Relaxed structures: HgBe3S3Se

A uniaxial stress strained HgBe3S3Se along [11-20]. Positive strain is tensile. Indices refer to the conventional cell of the ordered crystal (R3m). The atoms and the rest of the lattice relaxed, so that the only stress is the imposed one.

HgBe3S3Se (R3m), relaxed in r2SCAN (our DFT code):
{"group": "R3m", "cell": {"a": 3.642, "c": 36.798}, "sites": [["Be", "3a", 0, 0, 0.2425], ["Be", "3a", 0, 0, 0.5012], ["Be", "3a", 0, 0, 0.7595], ["Hg", "3a", 0, 0, 0.0025], ["S", "3a", 0, 0, 0.2984], ["S", "3a", 0, 0, 0.5576], ["S", "3a", 0, 0, 0.816], ["Se", "3a", 0, 0, 0.0722]]}

HgBe3S3Se (R3m), relaxed in vdW-DF2 (VASP):
{"group": "R3m", "cell": {"a": 3.723, "c": 37.769}, "sites": [["Be", "3a", 0, 0, 0.2392], ["Be", "3a", 0, 0, 0.4984], ["Be", "3a", 0, 0, 0.7582], ["Hg", "3a", 0, 0, 0.9975], ["S", "3a", 0, 0, 0.1837], ["S", "3a", 0, 0, 0.4432], ["S", "3a", 0, 0, 0.7034], ["Se", "3a", 0, 0, 0.9264]]}

HgBe3S3Se (R3m), -2% uniaxial strain along [11-20], relaxed in r2SCAN (our DFT code):
{"group": "Cm", "cell": {"a": 6.348, "b": 3.569, "c": 12.469, "beta": 99.36}, "sites": [["Be", "2a", 0.0002, 0.5, 0.4964], ["Be", "2a", 0.2406, 0, 0.721], ["Be", "2a", 0.2593, 0.5, 0.2726], ["Hg", "2a", 0.4902, 0.5, 0.9917], ["S", "2a", 0.1854, 0, 0.5521], ["S", "2a", 0.2005, 0.5, 0.1052], ["S", "2a", 0.4444, 0, 0.3275], ["Se", "2a", 0.4295, 0.5, 0.7835]]}

HgBe3S3Se (R3m), -2% uniaxial strain along [11-20], relaxed in PBEsol (our DFT code):
{"group": "Cm", "cell": {"a": 6.305, "b": 3.545, "c": 12.377, "beta": 99.33}, "sites": [["Be", "2a", 0.2404, 0, 0.7212], ["Be", "2a", 0.259, 0.5, 0.273], ["Be", "2a", 0.5, 0, 0.4968], ["Hg", "2a", 0.4909, 0.5, 0.9918], ["S", "2a", 0.1854, 0, 0.5516], ["S", "2a", 0.2006, 0.5, 0.105], ["S", "2a", 0.4443, 0, 0.3271], ["Se", "2a", 0.4294, 0.5, 0.7835]]}

HgBe3S3Se (R3m), -2% uniaxial strain along [11-20], relaxed in vdW-DF2 (VASP):
{"group": "Cm", "cell": {"a": 6.493, "b": 3.648, "c": 12.796, "beta": 99.35}, "sites": [["Be", "2a", 0.0013, 0.5, 0.4951], ["Be", "2a", 0.2393, 0, 0.7173], ["Be", "2a", 0.2625, 0.5, 0.2747], ["Hg", "2a", 0.4876, 0.5, 0.9918], ["S", "2a", 0.1847, 0, 0.5512], ["S", "2a", 0.2012, 0.5, 0.1107], ["S", "2a", 0.4459, 0, 0.3299], ["Se", "2a", 0.4275, 0.5, 0.7794]]}

HgBe3S3Se (R3m), -1% uniaxial strain along [11-20], relaxed in r2SCAN (our DFT code):
{"group": "Cm", "cell": {"a": 6.328, "b": 3.606, "c": 12.457, "beta": 99.54}, "sites": [["Be", "2a", 0.2405, 0, 0.7212], ["Be", "2a", 0.2584, 0.5, 0.2726], ["Be", "2a", 0.4995, 0, 0.4964], ["Hg", "2a", 0.4938, 0.5, 0.9921], ["S", "2a", 0.1847, 0, 0.552], ["S", "2a", 0.201, 0.5, 0.1049], ["S", "2a", 0.4434, 0, 0.3274], ["Se", "2a", 0.4286, 0.5, 0.7834]]}

HgBe3S3Se (R3m), -1% uniaxial strain along [11-20], relaxed in PBEsol (our DFT code):
{"group": "Cm", "cell": {"a": 6.285, "b": 3.581, "c": 12.364, "beta": 99.53}, "sites": [["Be", "2a", 0.2405, 0, 0.7214], ["Be", "2a", 0.2583, 0.5, 0.273], ["Be", "2a", 0.4995, 0, 0.4969], ["Hg", "2a", 0.4942, 0.5, 0.9922], ["S", "2a", 0.1846, 0, 0.5515], ["S", "2a", 0.2011, 0.5, 0.1047], ["S", "2a", 0.4433, 0, 0.3269], ["Se", "2a", 0.4286, 0.5, 0.7834]]}

HgBe3S3Se (R3m), -1% uniaxial strain along [11-20], relaxed in vdW-DF2 (VASP):
{"group": "Cm", "cell": {"a": 6.47, "b": 3.685, "c": 12.784, "beta": 99.51}, "sites": [["Be", "2a", 0.2392, 0, 0.7174], ["Be", "2a", 0.2602, 0.5, 0.2746], ["Be", "2a", 0.4997, 0, 0.4951], ["Hg", "2a", 0.4928, 0.5, 0.9921], ["S", "2a", 0.1842, 0, 0.5512], ["S", "2a", 0.2024, 0.5, 0.1104], ["S", "2a", 0.4445, 0, 0.3297], ["Se", "2a", 0.4269, 0.5, 0.7793]]}

HgBe3S3Se (R3m), +1% uniaxial strain along [11-20], relaxed in r2SCAN (our DFT code):
{"group": "Cm", "cell": {"a": 6.288, "b": 3.679, "c": 12.433, "beta": 99.92}, "sites": [["Be", "2a", 0.2405, 0, 0.7216], ["Be", "2a", 0.2565, 0.5, 0.2725], ["Be", "2a", 0.4981, 0, 0.4965], ["Hg", "2a", 0.0012, 0, 0.9928], ["S", "2a", 0.1833, 0, 0.5518], ["S", "2a", 0.2021, 0.5, 0.1044], ["S", "2a", 0.4414, 0, 0.327], ["Se", "2a", 0.427, 0.5, 0.7833]]}

HgBe3S3Se (R3m), +1% uniaxial strain along [11-20], relaxed in PBEsol (our DFT code):
{"group": "Cm", "cell": {"a": 6.245, "b": 3.653, "c": 12.339, "beta": 99.95}, "sites": [["Be", "2a", 0.2407, 0, 0.7218], ["Be", "2a", 0.2569, 0.5, 0.273], ["Be", "2a", 0.4985, 0, 0.497], ["Hg", "2a", 0.0009, 0, 0.993], ["S", "2a", 0.1831, 0, 0.5513], ["S", "2a", 0.2018, 0.5, 0.1041], ["S", "2a", 0.4412, 0, 0.3265], ["Se", "2a", 0.427, 0.5, 0.7833]]}

HgBe3S3Se (R3m), +1% uniaxial strain along [11-20], relaxed in vdW-DF2 (VASP):
{"group": "Cm", "cell": {"a": 6.427, "b": 3.76, "c": 12.761, "beta": 99.86}, "sites": [["Be", "2a", 0.2394, 0, 0.7177], ["Be", "2a", 0.2559, 0.5, 0.2744], ["Be", "2a", 0.4969, 0, 0.4951], ["Hg", "2a", 0.0021, 0, 0.9928], ["S", "2a", 0.1834, 0, 0.5511], ["S", "2a", 0.2043, 0.5, 0.11], ["S", "2a", 0.4419, 0, 0.3294], ["Se", "2a", 0.4262, 0.5, 0.7793]]}

HgBe3S3Se (R3m), +2% uniaxial strain along [11-20], relaxed in r2SCAN (our DFT code):
{"group": "Cm", "cell": {"a": 6.268, "b": 3.715, "c": 12.421, "beta": 100.13}, "sites": [["Be", "2a", 0.2405, 0, 0.7218], ["Be", "2a", 0.2555, 0.5, 0.2724], ["Be", "2a", 0.4974, 0, 0.4965], ["Hg", "2a", 0.0048, 0, 0.9933], ["S", "2a", 0.1827, 0, 0.5518], ["S", "2a", 0.2025, 0.5, 0.1042], ["S", "2a", 0.4403, 0, 0.3268], ["Se", "2a", 0.4264, 0.5, 0.7833]]}

HgBe3S3Se (R3m), +2% uniaxial strain along [11-20], relaxed in PBEsol (our DFT code):
{"group": "Cm", "cell": {"a": 6.224, "b": 3.689, "c": 12.325, "beta": 100.17}, "sites": [["Be", "2a", 0.2408, 0, 0.722], ["Be", "2a", 0.2561, 0.5, 0.2729], ["Be", "2a", 0.4979, 0, 0.497], ["Hg", "2a", 0.0043, 0, 0.9935], ["S", "2a", 0.1823, 0, 0.5512], ["S", "2a", 0.2022, 0.5, 0.1039], ["S", "2a", 0.4401, 0, 0.3262], ["Se", "2a", 0.4263, 0.5, 0.7832]]}

HgBe3S3Se (R3m), +2% uniaxial strain along [11-20], relaxed in vdW-DF2 (VASP):
{"group": "Cm", "cell": {"a": 6.406, "b": 3.797, "c": 12.748, "beta": 100.05}, "sites": [["Be", "2a", 0.2394, 0, 0.7179], ["Be", "2a", 0.2537, 0.5, 0.2743], ["Be", "2a", 0.4955, 0, 0.4951], ["Hg", "2a", 0.0067, 0, 0.9932], ["S", "2a", 0.183, 0, 0.5511], ["S", "2a", 0.2052, 0.5, 0.1098], ["S", "2a", 0.4406, 0, 0.3293], ["Se", "2a", 0.4258, 0.5, 0.7794]]}

HgBe3S3Se (R3m), +2% uniaxial strain along [11-20], other dimensions held, relaxed in r2SCAN (our DFT code):
{"group": "Cm", "cell": {"a": 6.308, "b": 3.715, "c": 12.445, "beta": 99.73}, "sites": [["Be", "2a", 0.0025, 0.5, 0.5036], ["Be", "2a", 0.2436, 0, 0.7278], ["Be", "2a", 0.2602, 0.5, 0.2782], ["Hg", "2a", 0.4961, 0.5, 0.0065], ["S", "2a", 0.0587, 0.5, 0.6732], ["S", "2a", 0.2978, 0, 0.896], ["S", "2a", 0.3171, 0.5, 0.4481], ["Se", "2a", 0.0742, 0, 0.2165]]}

HgBe3S3Se (R3m), +2% uniaxial strain along [11-20], other dimensions held, relaxed in PBEsol (our DFT code):
{"group": "Cm", "cell": {"a": 6.265, "b": 3.689, "c": 12.351, "beta": 99.73}, "sites": [["Be", "2a", 0.0019, 0.5, 0.5031], ["Be", "2a", 0.2429, 0, 0.7274], ["Be", "2a", 0.2598, 0.5, 0.2779], ["Hg", "2a", 0.4967, 0.5, 0.0063], ["S", "2a", 0.0588, 0.5, 0.6738], ["S", "2a", 0.2983, 0, 0.8964], ["S", "2a", 0.3174, 0.5, 0.4487], ["Se", "2a", 0.0742, 0, 0.2166]]}

HgBe3S3Se (R3m), +2% uniaxial strain along [11-20], other dimensions held, relaxed in vdW-DF2 (VASP):
{"group": "Cm", "cell": {"a": 6.448, "b": 3.797, "c": 12.774, "beta": 99.69}, "sites": [["Be", "2a", 0.0038, 0.5, 0.505], ["Be", "2a", 0.2446, 0, 0.7259], ["Be", "2a", 0.2611, 0.5, 0.2821], ["Hg", "2a", 0.4958, 0.5, 0.0066], ["S", "2a", 0.0579, 0.5, 0.6707], ["S", "2a", 0.2957, 0, 0.8903], ["S", "2a", 0.3165, 0.5, 0.4488], ["Se", "2a", 0.0746, 0, 0.2205]]}
